CoNi2Al6 (P-3m1)

This crystal was built from CoNi2Si6 (P-3m1; itself made from NiSi2 by substitution) by replacing Si by Al.

VASP relaxed the cell in PBE, with PBE PAW potentials (Al, Co, Ni), a 500 eV cutoff, Gaussian smearing of 0.1 eV. A copy was also relaxed with the machine-learned potential SevenNet-0.

Computing times, on virtual CPUs of a shared server
Method | k-points | One run
PBE (VASP) | 10×10×4 | 3.1 min on 1 CPU
TPSS (VASP) | 10×10×4 | 7 min on 2 CPUs
SevenNet-0 | n/a | under 1 s on 1 CPU
One run is the wall time to compute the 9-atom cell from scratch, at fixed geometry with those k-points, plus any analysis of its bands, orbitals and charges, which differs between methods.

The density of states is a broadened average over interpolated bands, and can be 20% or more from the value at the Fermi level itself. The properties listed below are for a state with no moment on Co or Ni.

The crystal is trigonal (P-3m1). Its primitive cell in POSCAR format:
CoNi2Al6
1.0
4.011 0 0
-2.0055 3.4736 0
0 0 9.8427
Al Co Ni
6 1 2
Direct
0 0 0.7476
0.3333 0.6667 0.5815
0.6667 0.3333 0.4185
0 0 0.2524
0.3333 0.6667 0.0834
0.6667 0.3333 0.9166
0 0 0.5
0.3333 0.6667 0.8336
0.6667 0.3333 0.1664

Formation energy (eV/atom): PBE gives −0.398, SevenNet-0 gives −0.490
Volume per atom (Å³): PBE gives 15.24, SevenNet-0 gives 14.91
Bulk modulus (GPa): SevenNet-0 gives 130
Density of states at E_F (states/eV per atom): PBE gives 0.56

It has no band gap in PBE.

At 0 K, SevenNet-0 finds no imaginary vibration in a supercell of 36 atoms.